Relaxed structures: Sr2TiSnO6

A uniaxial stress strained Sr2TiSnO6 along [100]. Positive strain is tensile. Indices refer to the conventional cell of the ordered crystal (P4/mmm). On the cubic axes of the simpler crystal in which Ti and Sn aren't told apart, [100] is of the type <110>. The atoms and the rest of the lattice relaxed, so that the only stress is the imposed one.

Sr2TiSnO6 (P4/mmm), -0.5% uniaxial strain along [100], relaxed in PBEsol (VASP):
{"group": "Pmmm", "cell": {"a": 3.998, "b": 5.594, "c": 5.631}, "sites": [["O", "1a", 0, 0, 0], ["O", "1g", 0, 0.5, 0.5], ["O", "4v", 0.5, 0.2563, 0.2565], ["Sn", "1b", 0.5, 0, 0], ["Sr", "1c", 0, 0, 0.5], ["Sr", "1e", 0, 0.5, 0], ["Ti", "1h", 0.5, 0.5, 0.5]]}

Sr2TiSnO6 (P4/mmm), +0.5% uniaxial strain along [100], relaxed in PBEsol (VASP):
{"group": "Pmmm", "cell": {"a": 3.99, "b": 5.614, "c": 5.65}, "sites": [["O", "1a", 0, 0, 0], ["O", "1g", 0, 0.5, 0.5], ["O", "4v", 0.5, 0.2563, 0.2565], ["Sn", "1b", 0.5, 0, 0], ["Sr", "1c", 0, 0, 0.5], ["Sr", "1e", 0, 0.5, 0], ["Ti", "1h", 0.5, 0.5, 0.5]]}

Sr2TiSnO6 (P4/mmm), +1% uniaxial strain along [100], relaxed in PBEsol (VASP):
{"group": "Pmmm", "cell": {"a": 3.986, "b": 5.605, "c": 5.678}, "sites": [["O", "1a", 0, 0, 0], ["O", "1g", 0, 0.5, 0.5], ["O", "4v", 0.5, 0.2562, 0.2566], ["Sn", "1b", 0.5, 0, 0], ["Sr", "1c", 0, 0, 0.5], ["Sr", "1e", 0, 0.5, 0], ["Ti", "1h", 0.5, 0.5, 0.5]]}

Sr2TiSnO6 (P4/mmm), +1% uniaxial strain along [100], other dimensions held, relaxed in PBEsol (VASP):
{"group": "Pmmm", "cell": {"a": 3.994, "b": 5.622, "c": 5.678}, "sites": [["O", "1a", 0, 0, 0], ["O", "1g", 0, 0.5, 0.5], ["O", "4v", 0.5, 0.2562, 0.2566], ["Sn", "1b", 0.5, 0, 0], ["Sr", "1c", 0, 0, 0.5], ["Sr", "1e", 0, 0.5, 0], ["Ti", "1h", 0.5, 0.5, 0.5]]}
